In2GaAl3P5N (P31m)

This crystal was built from In2GaAl3N6 (P31m; itself made from InN by substitution) by replacing 83.3% of the N by P in an ordered pattern.

VASP relaxed the cell in PBE, with PBE PAW potentials (N, Al, P, Ga_d, In_d), a 520 eV cutoff, Gaussian smearing of 0.02 eV. That geometry also served for the hybrid HSE06@PBE (GPAW). A copy was also relaxed with the machine-learned potential SevenNet-0.

Computing times, on virtual CPUs of a shared server
Method | k-points | One run
PBE (VASP) | 5×5×5 | not given
HSE06@PBE (GPAW) | 3×3×3 | 3.9 min on 4 CPUs
SevenNet-0 | n/a | under 1 s on 1 CPU
One run is the wall time to compute the 12-atom cell from scratch, at fixed geometry with those k-points, plus any analysis of its bands, orbitals and charges, which differs between methods.

The formation energy's elemental references include orthorhombic P.

{"space_group": "P31m (No. 157)", "abc_angstrom": [6.683, 6.683, 6.303], "angles": [90, 90, 120], "sites": [["P", "2b", 0.3333, 0.6667, 0.1009], ["P", "3c", 0, 0.2988, 0.6347], ["N", "1a", 0, 0, 0.1173], ["Al", "3c", 0, 0.2816, 0.0138], ["Ga", "1a", 0, 0, 0.444], ["In", "2b", 0.3333, 0.6667, 0.5057]]}

Al has 1 N at 1.99 and 3 P at 2.39 to 2.48 Å; In has 4 P at 2.49 to 2.55 Å; Ga has 1 N at 2.06 and 3 P at 2.33 Å.

At 0 K, SevenNet-0 finds no imaginary vibration at the zone centre. Its PBE energy of mixing from In2GaAl3N6 and In2GaAl3P6 in the P31m structure is +66 meV/atom.

Property | Method and value
Band gap (eV) | PBE gives 0.65, HSE06@PBE gives 1.35
Formation energy (eV/atom) | PBE gives −0.414, SevenNet-0 gives −0.413
Volume per atom (Å³) | PBE gives 20.32, SevenNet-0 gives 20.38
Bulk modulus (GPa) | SevenNet-0 gives 80
Harmonic-mean electron mass (m_e) | PBE gives 0.177
Harmonic-mean hole mass (m_e) | PBE gives 0.27

In PBE the gap is direct; the valence edge is mainly P p; the conduction edge is mainly Al s and P s.